Relaxed structures: RuIr

In RuIr, every Ru atom was replaced by Cu or Mo. Each began in the structure of RuIr, and the atoms and the lattice relaxed within its symmetry.

CuIr (P-3m1), relaxed in PBEsol (our DFT code):
{"group": "P-3m1", "cell": {"a": 2.662, "c": 8.481}, "sites": [["Cu", "2d", "1/3", "2/3", 0.6172], ["Ir", "2d", "1/3", "2/3", 0.129]]}

CuIr (P-3m1), relaxed in PBE (VASP):
{"group": "P-3m1", "cell": {"a": 2.696, "c": 8.629}, "sites": [["Cu", "2d", "1/3", "2/3", 0.6181], ["Ir", "2d", "1/3", "2/3", 0.1281]]}

MoIr (P-3m1), unstable to distortion according to a learned potential, relaxed in PBE (VASP):
{"group": "P-3m1", "cell": {"a": 2.771, "c": 9.142}, "sites": [["Ir", "2d", "1/3", "2/3", 0.1281], ["Mo", "2d", "1/3", "2/3", 0.6359]]}

CuIr (P-3m1), held on the lattice of RuIr, relaxed in PBEsol (our DFT code):
{"group": "P-3m1", "cell": {"a": 2.71, "c": 8.617}, "sites": [["Cu", "2d", "1/3", "2/3", 0.6193], ["Ir", "2d", "1/3", "2/3", 0.1269]]}

CuIr (P-3m1), held on the lattice of RuIr, relaxed in PBE (VASP):
{"group": "P-3m1", "cell": {"a": 2.737, "c": 8.695}, "sites": [["Cu", "2d", "1/3", "2/3", 0.6195], ["Ir", "2d", "1/3", "2/3", 0.1267]]}
